Crystal record: SrLa2Sn2 (P4/mbm)

The starting structure is a calculated one from the Alexandria database (agm003021531).

Method
Our DFT code relaxed the cell in r2SCAN, with our DFT code's soft PAW datasets, plane waves to 500 eV, Gaussian smearing of 0.1 eV. That geometry also served for the hybrid HSE06 (our DFT code). A copy was also relaxed with PBEsol (our DFT code) and the machine-learned potential MACE-MPA-0.

Computing times, on virtual CPUs of a shared AMD EPYC server
Method | k-points | One run
r2SCAN (our DFT code) | 4×4×8 | 81 s on 1 CPU
r2SCAN (VASP) | 4×4×8 | not given
PBEsol (our DFT code) | 4×4×8 | 56 s on 1 CPU
r2SCAN+SOC (our DFT code) | 4×4×8 | 1.7 min on 2 CPUs
HSE06 (our DFT code) | 4×4×8 | 95 s on 8 CPUs
HISS (our DFT code) | 4×4×8 | 1.7 min on 8 CPUs
MACE-MPA-0 | n/a | under 1 s on 1 CPU
One run is the wall time to compute the 10-atom cell from scratch, at fixed geometry with those k-points, plus any analysis of its bands, orbitals and charges, which differs between methods.

HSE06 tends to make a metal's bands too wide and its moments too large, so a GGA is often nearer to measurement. The density of states is a broadened average over interpolated bands, and can be 20% or more from the value at the Fermi level itself.

Structure
data_SrLa2Sn2
_symmetry_space_group_name_H-M 'P4/mbm'
_symmetry_Int_Tables_number 127
_cell_length_a 9.085
_cell_length_b 9.085
_cell_length_c 4.194
_cell_angle_alpha 90
_cell_angle_beta 90
_cell_angle_gamma 90
loop_
_atom_site_label
_atom_site_fract_x
_atom_site_fract_y
_atom_site_fract_z
Sr1 0 0 0
Sn1 0.1669 0.3331 0
La1 0.3673 0.1327 0.5

Stability
At 0 K, local-orbital AM05 in the program SIESTA finds no imaginary vibration at the zone centre.

Properties
Property | r2SCAN | HSE06 | PBEsol | MACE-MPA-0
Formation energy (eV/atom) | −0.778 | n/a | −0.689 | −0.667
Volume per atom (Å³) | 34.61 | n/a | 32.89 | 34.50
Bulk modulus (GPa) | n/a | n/a | n/a | 37
Density of states at E_F (states/eV per atom) | 0.51 | 0.38 | 0.78 | n/a
Highest phonon at Γ (cm⁻¹) | n/a | n/a | 146 | 130

It has no band gap in r2SCAN, and the states at the Fermi level are mainly La d and Sn p. It has none in HSE06 or HISS either.